Relaxed structures: Ti5Ir3

In Ti5Ir3, every Ir atom was replaced by Ni, Cu or Ru. Each began in the structure of Ti5Ir3, and the atoms and the lattice relaxed within its symmetry.

Ti5Ir3 (P4/mmm), relaxed in AM05 (VASP):
{"group": "P4/mmm", "cell": {"a": 3.056, "c": 12.66}, "sites": [["Ir", "1b", 0, 0, 0.5], ["Ir", "2h", 0.5, 0.5, 0.1218], ["Ti", "1a", 0, 0, 0], ["Ti", "2g", 0, 0, 0.2462], ["Ti", "2h", 0.5, 0.5, 0.3765]]}

Ti5Ir3 (P4/mmm), relaxed in SCAN+rVV10 (VASP):
{"group": "P4/mmm", "cell": {"a": 3.057, "c": 12.704}, "sites": [["Ir", "1b", 0, 0, 0.5], ["Ir", "2h", 0.5, 0.5, 0.1204], ["Ti", "1a", 0, 0, 0], ["Ti", "2g", 0, 0, 0.2455], ["Ti", "2h", 0.5, 0.5, 0.3773]]}

Ti5Ir3 (P4/mmm), relaxed in r2SCAN+rVV10 (our DFT code):
{"group": "P4/mmm", "cell": {"a": 3.058, "c": 12.846}, "sites": [["Ir", "1b", 0, 0, 0.5], ["Ir", "2h", 0.5, 0.5, 0.1208], ["Ti", "1a", 0, 0, 0], ["Ti", "2g", 0, 0, 0.2462], ["Ti", "2h", 0.5, 0.5, 0.3769]]}

Ti5Ir3 (P4/mmm), relaxed in HISS (our DFT code):
{"group": "P4/mmm", "cell": {"a": 3.003, "c": 13.242}, "sites": [["Ir", "1b", 0, 0, 0.5], ["Ir", "2h", 0.5, 0.5, 0.1164], ["Ti", "1a", 0, 0, 0], ["Ti", "2g", 0, 0, 0.2471], ["Ti", "2h", 0.5, 0.5, 0.3778]]}

Ti5Ir3 (P4/mmm), relaxed in vdW-DF-C09 (SIESTA):
{"group": "P4/mmm", "cell": {"a": 3.068, "c": 12.688}, "sites": [["Ir", "1b", 0, 0, 0.5], ["Ir", "2h", 0.5, 0.5, 0.1216], ["Ti", "1a", 0, 0, 0], ["Ti", "2g", 0, 0, 0.2462], ["Ti", "2h", 0.5, 0.5, 0.3764]]}

Ti5Cu3 (P4/mmm), relaxed in HISS (our DFT code):
{"group": "P4/mmm", "cell": {"a": 2.879, "c": 14.457}, "sites": [["Cu", "1b", 0, 0, 0.5], ["Cu", "2h", 0.5, 0.5, 0.1197], ["Ti", "1a", 0, 0, 0], ["Ti", "2g", 0, 0, 0.2462], ["Ti", "2h", 0.5, 0.5, 0.3754]]}

Ti5Ru3 (P4/mmm), relaxed in AM05 (VASP):
{"group": "P4/mmm", "cell": {"a": 3.047, "c": 12.531}, "sites": [["Ru", "1b", 0, 0, 0.5], ["Ru", "2h", 0.5, 0.5, 0.1221], ["Ti", "1a", 0, 0, 0], ["Ti", "2g", 0, 0, 0.2402], ["Ti", "2h", 0.5, 0.5, 0.3804]]}

Ti5Ru3 (P4/mmm), relaxed in SCAN+rVV10 (VASP):
{"group": "P4/mmm", "cell": {"a": 3.063, "c": 12.636}, "sites": [["Ru", "1b", 0, 0, 0.5], ["Ru", "2h", 0.5, 0.5, 0.1214], ["Ti", "1a", 0, 0, 0], ["Ti", "2g", 0, 0, 0.239], ["Ti", "2h", 0.5, 0.5, 0.381]]}

Ti5Ru3 (P4/mmm), relaxed in r2SCAN+rVV10 (our DFT code):
{"group": "P4/mmm", "cell": {"a": 3.064, "c": 12.633}, "sites": [["Ru", "1b", 0, 0, 0.5], ["Ru", "2h", 0.5, 0.5, 0.1215], ["Ti", "1a", 0, 0, 0], ["Ti", "2g", 0, 0, 0.2396], ["Ti", "2h", 0.5, 0.5, 0.3808]]}

Ti5Ru3 (P4/mmm), relaxed in vdW-DF-C09 (SIESTA):
{"group": "P4/mmm", "cell": {"a": 3.058, "c": 12.581}, "sites": [["Ru", "1b", 0, 0, 0.5], ["Ru", "2h", 0.5, 0.5, 0.1221], ["Ti", "1a", 0, 0, 0], ["Ti", "2g", 0, 0, 0.2405], ["Ti", "2h", 0.5, 0.5, 0.3803]]}

Ti5Ni3 (P4/mmm), held on the lattice of Ti5Ir3, relaxed in r2SCAN (our DFT code):
{"group": "P4/mmm", "cell": {"a": 3.066, "c": 12.888}, "sites": [["Ni", "1b", 0, 0, 0.5], ["Ni", "2h", 0.5, 0.5, 0.1094], ["Ti", "1a", 0, 0, 0], ["Ti", "2g", 0, 0, 0.2373], ["Ti", "2h", 0.5, 0.5, 0.3803]]}

Ti5Ni3 (P4/mmm), held on the lattice of Ti5Ir3, relaxed in PBEsol (our DFT code):
{"group": "P4/mmm", "cell": {"a": 3.058, "c": 12.688}, "sites": [["Ni", "1b", 0, 0, 0.5], ["Ni", "2h", 0.5, 0.5, 0.1111], ["Ti", "1a", 0, 0, 0], ["Ti", "2g", 0, 0, 0.2372], ["Ti", "2h", 0.5, 0.5, 0.3802]]}

Ti5Ni3 (P4/mmm), held on the lattice of Ti5Ir3, relaxed in r2SCAN+rVV10 (our DFT code):
{"group": "P4/mmm", "cell": {"a": 3.059, "c": 12.843}, "sites": [["Ni", "1b", 0, 0, 0.5], ["Ni", "2h", 0.5, 0.5, 0.1097], ["Ti", "1a", 0, 0, 0], ["Ti", "2g", 0, 0, 0.2371], ["Ti", "2h", 0.5, 0.5, 0.3803]]}

Ti5Ni3 (P4/mmm), held on the lattice of Ti5Ir3, relaxed in HSE06 (our DFT code):
{"group": "P4/mmm", "cell": {"a": 3.025, "c": 13.147}, "sites": [["Ni", "1b", 0, 0, 0.5], ["Ni", "2h", 0.5, 0.5, 0.1063], ["Ti", "1a", 0, 0, 0], ["Ti", "2g", 0, 0, 0.2389], ["Ti", "2h", 0.5, 0.5, 0.3801]]}

Ti5Ni3 (P4/mmm), held on the lattice of Ti5Ir3, relaxed in HISS (our DFT code):
{"group": "P4/mmm", "cell": {"a": 3.002, "c": 13.246}, "sites": [["Ni", "1b", 0, 0, 0.5], ["Ni", "2h", 0.5, 0.5, 0.1047], ["Ti", "1a", 0, 0, 0], ["Ti", "2g", 0, 0, 0.2381], ["Ti", "2h", 0.5, 0.5, 0.3797]]}
